Crystal record: K4HF3 (Pm-3m)

This crystal was modelled from KF (Fm-3m) by replacing 25% of the F by H in an ordered pattern.

We optimised the atoms and lattice with plane-wave PBEsol in Quantum ESPRESSO, keeping the symmetry. For comparison we relaxed it with the machine-learned potential PET-OMAD-S.

Computing times, on virtual CPUs of a shared server
Method | k-points | One run
PBEsol (Quantum ESPRESSO) | 5×5×5 | 1.7 min on 1 CPU
PET-OMAD-S | n/a | under 1 s on 1 CPU
One run is the wall time to compute the 8-atom cell from scratch, at fixed geometry with those k-points, plus any analysis of its bands, orbitals and charges, which differs between methods.

The thermal expansion is from quasi-harmonic theory to first order, for the perfect crystal. Against 85 measured crystals, PBEsol's mean coefficient was typically 8% off in insulators and 12% in metals, mostly too low, and one time in ten a quarter off or more. The phonons were computed in supercells, with k-meshes of their own. The learned potential's expansion is only a rough guide: typically 10% off PBEsol's, and at times a third or more. The heat capacity is that of harmonic phonons and any free electrons at the static lattice, with the work of expansion. Against 97 measured crystals, PBEsol's heat capacity was typically 1.5% off, and one time in ten 5% or more.

Cubic, Pm-3m (No. 221), with a = 5.335 Å
H 1b (1/2, 1/2, 1/2)
F 3d (0, 0, 1/2)
K 1a (0, 0, 0), 3c (0, 1/2, 1/2)

Property | Method and value
Band gap (eV) | PBEsol gives 4.11
Formation energy (eV/atom) | PBEsol gives −2.096
Volume per atom (Å³) | PBEsol gives 18.98, PET-OMAD-S gives 19.20
Mean linear thermal expansion coefficient at 300 K (10⁻⁶/K) | PBEsol gives 34.4, PET-OMAD-S gives 41.5
Heat capacity at constant pressure at 300 K (J/(K·mol of atoms)) | PBEsol gives 23.2, PET-OMAD-S gives 23.6

In PBEsol the gap is indirect; the valence edge is mainly H s and K p.

At 0 K, PBEsol finds no imaginary vibration at the zone centre. Its PBEsol energy of mixing from KF and KH in the Fm-3m structure is +4 meV/atom.